Relaxed structures: C10H14O4Pt

Biaxial strain was applied to C10H14O4Pt in the (001) plane. Positive strain is tensile. The atoms and the rest of the lattice relaxed, so that the only stress is the imposed one.

C10H14O4Pt (P-1), -1% biaxial strain in the (001) plane, relaxed in r2SCAN+rVV10:
{"group": "P-1", "cell": {"a": 5.644, "b": 6.713, "c": 7.916, "alpha": 83.85, "beta": 70.91, "gamma": 65.34}, "sites": [["C", "2i", 0.1727, 0.4139, 0.2649], ["C", "2i", 0.3708, 0.8205, 0.2072], ["C", "2i", 0.4192, 0.2916, 0.9452], ["C", "2i", 0.43, 0.2887, 0.1192], ["C", "2i", 0.4322, 0.7971, 0.3803], ["H", "2i", 0.0346, 0.3301, 0.2929], ["H", "2i", 0.0675, 0.5797, 0.2242], ["H", "2i", 0.2204, 0.4217, 0.3859], ["H", "2i", 0.2228, 0.3929, 0.9266], ["H", "2i", 0.246, 0.8702, 0.4924], ["H", "2i", 0.4316, 0.122, 0.6277], ["H", "2i", 0.4592, 0.376, 0.5968], ["O", "2i", 0.1227, 0.9471, 0.2151], ["O", "2i", 0.3585, 0.8161, 0.8294], ["Pt", "1a", 0, 0, 0]]}

C10H14O4Pt (P-1), -1% biaxial strain in the (001) plane, relaxed in rVV10:
{"group": "P-1", "cell": {"a": 5.722, "b": 6.777, "c": 7.908, "alpha": 80.21, "beta": 70.62, "gamma": 65.06}, "sites": [["C", "2i", 0.1896, 0.1811, 0.2111], ["C", "2i", 0.2265, 0.2026, 0.3861], ["C", "2i", 0.2837, 0.2904, 0.8813], ["C", "2i", 0.288, 0.2932, 0.0573], ["C", "2i", 0.4169, 0.4152, 0.7344], ["H", "2i", 0.111, 0.1309, 0.4989], ["H", "2i", 0.1656, 0.3747, 0.41], ["H", "2i", 0.3591, 0.5802, 0.7758], ["H", "2i", 0.3604, 0.4254, 0.6129], ["H", "2i", 0.3628, 0.67, 0.2955], ["H", "2i", 0.382, 0.3943, 0.0766], ["H", "2i", 0.4412, 0.1188, 0.379], ["O", "2i", 0.0682, 0.0538, 0.2192], ["O", "2i", 0.1793, 0.1849, 0.8277], ["Pt", "1a", 0, 0, 0]]}

C10H14O4Pt (P-1), -0.5% biaxial strain in the (001) plane, relaxed in r2SCAN+rVV10:
{"group": "P-1", "cell": {"a": 5.673, "b": 6.747, "c": 7.907, "alpha": 83.42, "beta": 70.58, "gamma": 65.35}, "sites": [["C", "2i", 0.1754, 0.4119, 0.2652], ["C", "2i", 0.3688, 0.8211, 0.2076], ["C", "2i", 0.4218, 0.2906, 0.945], ["C", "2i", 0.4297, 0.7979, 0.3809], ["C", "2i", 0.4321, 0.2875, 0.1192], ["H", "2i", 0.038, 0.3281, 0.2941], ["H", "2i", 0.0707, 0.5767, 0.2235], ["H", "2i", 0.2224, 0.4201, 0.3862], ["H", "2i", 0.2263, 0.3912, 0.9262], ["H", "2i", 0.244, 0.8693, 0.4936], ["H", "2i", 0.436, 0.1202, 0.6277], ["H", "2i", 0.4608, 0.3741, 0.596], ["O", "2i", 0.1219, 0.947, 0.2154], ["O", "2i", 0.3576, 0.8169, 0.8294], ["Pt", "1a", 0, 0, 0]]}

C10H14O4Pt (P-1), -0.5% biaxial strain in the (001) plane, relaxed in rVV10:
{"group": "P-1", "cell": {"a": 5.75, "b": 6.81, "c": 7.897, "alpha": 80.58, "beta": 70.21, "gamma": 65.05}, "sites": [["C", "2i", 0.188, 0.1808, 0.2117], ["C", "2i", 0.225, 0.2021, 0.3868], ["C", "2i", 0.2829, 0.2888, 0.8816], ["C", "2i", 0.2864, 0.292, 0.0579], ["C", "2i", 0.4167, 0.4124, 0.7346], ["H", "2i", 0.1095, 0.1315, 0.5001], ["H", "2i", 0.165, 0.3733, 0.4117], ["H", "2i", 0.3601, 0.5761, 0.7776], ["H", "2i", 0.3602, 0.4234, 0.6132], ["H", "2i", 0.3634, 0.6736, 0.297], ["H", "2i", 0.3804, 0.3923, 0.0774], ["H", "2i", 0.4394, 0.118, 0.378], ["O", "2i", 0.0669, 0.0544, 0.2196], ["O", "2i", 0.1789, 0.1839, 0.8279], ["Pt", "1a", 0, 0, 0]]}

C10H14O4Pt (P-1), +0.5% biaxial strain in the (001) plane, relaxed in r2SCAN+rVV10:
{"group": "P-1", "cell": {"a": 5.73, "b": 6.814, "c": 7.885, "alpha": 82.62, "beta": 69.94, "gamma": 65.35}, "sites": [["C", "2i", 0.1814, 0.409, 0.2656], ["C", "2i", 0.3648, 0.8229, 0.2084], ["C", "2i", 0.4245, 0.8008, 0.3822], ["C", "2i", 0.427, 0.2883, 0.9443], ["C", "2i", 0.4366, 0.2857, 0.1191], ["H", "2i", 0.0458, 0.3246, 0.2978], ["H", "2i", 0.0769, 0.5712, 0.2213], ["H", "2i", 0.2272, 0.4196, 0.3862], ["H", "2i", 0.2335, 0.3876, 0.9254], ["H", "2i", 0.2401, 0.8702, 0.4958], ["H", "2i", 0.4434, 0.1165, 0.6283], ["H", "2i", 0.4657, 0.3693, 0.5936], ["O", "2i", 0.1205, 0.9476, 0.2159], ["O", "2i", 0.3552, 0.8175, 0.8293], ["Pt", "1a", 0, 0, 0]]}

C10H14O4Pt (P-1), +0.5% biaxial strain in the (001) plane, relaxed in rVV10:
{"group": "P-1", "cell": {"a": 5.808, "b": 6.879, "c": 7.873, "alpha": 81.05, "beta": 69.49, "gamma": 65.05}, "sites": [["C", "2i", 0.1858, 0.1791, 0.2128], ["C", "2i", 0.2226, 0.1995, 0.3884], ["C", "2i", 0.2804, 0.2868, 0.8819], ["C", "2i", 0.2833, 0.2898, 0.0589], ["C", "2i", 0.414, 0.4089, 0.7346], ["H", "2i", 0.106, 0.1312, 0.5028], ["H", "2i", 0.1651, 0.3686, 0.4148], ["H", "2i", 0.3572, 0.4217, 0.6133], ["H", "2i", 0.3589, 0.5703, 0.7803], ["H", "2i", 0.3671, 0.6773, 0.3003], ["H", "2i", 0.3767, 0.3888, 0.0788], ["H", "2i", 0.4358, 0.1143, 0.3774], ["O", "2i", 0.0661, 0.054, 0.2202], ["O", "2i", 0.1775, 0.1829, 0.8279], ["Pt", "1a", 0, 0, 0]]}

C10H14O4Pt (P-1), +1% biaxial strain in the (001) plane, relaxed in r2SCAN+rVV10:
{"group": "P-1", "cell": {"a": 5.758, "b": 6.848, "c": 7.874, "alpha": 82.25, "beta": 69.62, "gamma": 65.35}, "sites": [["C", "2i", 0.1847, 0.4076, 0.2666], ["C", "2i", 0.3634, 0.8239, 0.2083], ["C", "2i", 0.4229, 0.8022, 0.3821], ["C", "2i", 0.4292, 0.2871, 0.9447], ["C", "2i", 0.4388, 0.2849, 0.1196], ["H", "2i", 0.0496, 0.3232, 0.3005], ["H", "2i", 0.0804, 0.5687, 0.2214], ["H", "2i", 0.2304, 0.4189, 0.387], ["H", "2i", 0.2363, 0.3855, 0.926], ["H", "2i", 0.2393, 0.8716, 0.4962], ["H", "2i", 0.4448, 0.1158, 0.6296], ["H", "2i", 0.4684, 0.367, 0.5928], ["O", "2i", 0.1203, 0.9479, 0.2159], ["O", "2i", 0.3537, 0.8175, 0.8291], ["Pt", "1a", 0, 0, 0]]}

C10H14O4Pt (P-1), +1% biaxial strain in the (001) plane, relaxed in rVV10:
{"group": "P-1", "cell": {"a": 5.837, "b": 6.913, "c": 7.864, "alpha": 81.3, "beta": 69.12, "gamma": 65.05}, "sites": [["C", "2i", 0.1845, 0.1784, 0.2133], ["C", "2i", 0.221, 0.1985, 0.3891], ["C", "2i", 0.2793, 0.2856, 0.8821], ["C", "2i", 0.2817, 0.2888, 0.0594], ["C", "2i", 0.4132, 0.4069, 0.7345], ["H", "2i", 0.1038, 0.1315, 0.504], ["H", "2i", 0.1649, 0.3666, 0.4162], ["H", "2i", 0.3563, 0.4203, 0.6135], ["H", "2i", 0.3589, 0.567, 0.7816], ["H", "2i", 0.3684, 0.6796, 0.3019], ["H", "2i", 0.3746, 0.3871, 0.0794], ["H", "2i", 0.4336, 0.1126, 0.377], ["O", "2i", 0.0655, 0.0539, 0.2205], ["O", "2i", 0.1772, 0.1822, 0.828], ["Pt", "1a", 0, 0, 0]]}

C10H14O4Pt (P-1), +1% biaxial strain in the (001) plane, other dimensions held, relaxed in r2SCAN+rVV10:
{"group": "P-1", "cell": {"a": 5.759, "b": 6.85, "c": 7.906, "alpha": 82.74, "beta": 69.98, "gamma": 65.34}, "sites": [["C", "2i", 0.1842, 0.4074, 0.2636], ["C", "2i", 0.362, 0.8242, 0.2087], ["C", "2i", 0.4207, 0.8031, 0.3822], ["C", "2i", 0.4301, 0.2869, 0.9434], ["C", "2i", 0.4389, 0.2844, 0.1179], ["H", "2i", 0.0491, 0.3237, 0.2948], ["H", "2i", 0.0808, 0.5687, 0.2194], ["H", "2i", 0.2287, 0.4178, 0.3844], ["H", "2i", 0.2369, 0.8719, 0.4954], ["H", "2i", 0.2377, 0.3852, 0.9242], ["H", "2i", 0.4489, 0.1137, 0.6281], ["H", "2i", 0.4689, 0.3658, 0.5936], ["O", "2i", 0.119, 0.9479, 0.2157], ["O", "2i", 0.3544, 0.8183, 0.8303], ["Pt", "1a", 0, 0, 0]]}

C10H14O4Pt (P-1), +1% biaxial strain in the (001) plane, other dimensions held, relaxed in rVV10:
{"group": "P-1", "cell": {"a": 5.837, "b": 6.914, "c": 7.898, "alpha": 80.73, "beta": 69.66, "gamma": 65.06}, "sites": [["C", "2i", 0.1851, 0.1776, 0.2124], ["C", "2i", 0.2217, 0.1974, 0.3876], ["C", "2i", 0.2794, 0.2857, 0.8824], ["C", "2i", 0.2822, 0.2883, 0.0589], ["C", "2i", 0.4125, 0.4079, 0.7356], ["H", "2i", 0.1057, 0.1293, 0.5015], ["H", "2i", 0.1651, 0.3656, 0.4132], ["H", "2i", 0.3565, 0.5687, 0.7803], ["H", "2i", 0.3577, 0.4198, 0.6139], ["H", "2i", 0.3701, 0.6769, 0.2972], ["H", "2i", 0.3754, 0.3865, 0.0787], ["H", "2i", 0.4334, 0.1125, 0.3774], ["O", "2i", 0.066, 0.0531, 0.2197], ["O", "2i", 0.1773, 0.1825, 0.8285], ["Pt", "1a", 0, 0, 0]]}
